Relaxed structures: Sr2Pd4As2SbP

One point defect at a time was put into Sr2Pd4As2SbP: Sr vacancy (17-fold site); As-on-Pd antisite (next to 2 As and 2 P). The perfect cell has 30 atoms. Its lattice was held, and the atoms relaxed.

Sr2Pd4As2SbP (P4mm), relaxed in PBE (VASP):
{"group": "P4mm", "cell": {"a": 4.427, "c": 10.57}, "sites": [["As", "1a", 0, 0, 0.6066], ["As", "1b", 0.5, 0.5, 0.1374], ["P", "1a", 0, 0, 0.3736], ["Pd", "2c", 0, 0.5, 0.2667], ["Pd", "2c", 0, 0.5, 0.7322], ["Sb", "1b", 0.5, 0.5, 0.8753], ["Sr", "1a", 0, 0, 0.0152], ["Sr", "1b", 0.5, 0.5, 0.4943]]}

A neutral Sr vacancy (17-fold site) in Sr2Pd4As2SbP (P4mm), 30-atom cell, relaxed in PBE (VASP):
{"group": "Cmm2", "cell": {"a": 6.261, "b": 18.783, "c": 10.57}, "sites": [["As", "2a", 0, 0, 0.6082], ["As", "2b", 0, 0.5, 0.141], ["As", "4e", 0, 0.165, 0.1381], ["As", "4e", 0, 0.3317, 0.6091], ["P", "2a", 0, 0, 0.3707], ["P", "4e", 0, 0.3326, 0.3708], ["Pd", "4c", 0.25, 0.25, 0.2636], ["Pd", "4c", 0.25, 0.25, 0.7395], ["Pd", "8f", 0.2433, 0.417, 0.7304], ["Pd", "8f", 0.2441, 0.4166, 0.2653], ["Sb", "2b", 0, 0.5, 0.8773], ["Sb", "4e", 0, 0.1615, 0.8764], ["Sr", "2b", 0, 0.5, 0.4932], ["Sr", "4e", 0, 0.1669, 0.4946], ["Sr", "4e", 0, 0.3338, 0.0138]]}

A neutral As-on-Pd antisite (next to 2 As and 2 P) in Sr2Pd4As2SbP (P4mm), 30-atom cell, relaxed in PBE (VASP):
30
Lattice="4.4273 4.4273 0 -8.8546 4.4273 0 0 0 10.5697" pbc="T T T"
Sr -4.498 4.413 0.098
Sr -0.05 4.474 0.114
Sr 4.411 4.419 0.228
As -2.301 2.24 1.446
As 2.072 2.323 1.374
As -2.356 6.534 1.367
Pd -0.084 2.162 2.849
Pd -1.954 4.425 2.754
Pd 2.149 4.475 2.818
Pd -0.148 6.698 2.843
As -6.06 4.426 2.916
Pd -4.583 6.618 2.864
P 0.066 4.416 3.998
P 4.253 4.415 3.999
P -4.001 4.441 4.071
Sr -2.228 2.204 5.248
Sr 2.145 2.176 5.227
Sr -2.243 6.708 5.255
As -0.028 4.441 6.416
As 4.337 4.431 6.41
As -4.462 4.43 6.527
Pd -0.028 2.223 7.716
Pd -2.227 4.411 7.731
Pd -4.495 6.669 7.732
Pd 2.147 4.447 7.755
Pd -6.738 4.455 7.765
Pd -0.014 6.626 7.784
Sb 2.165 2.24 9.242
Sb -2.27 6.639 9.206
Sb -2.214 2.22 9.277
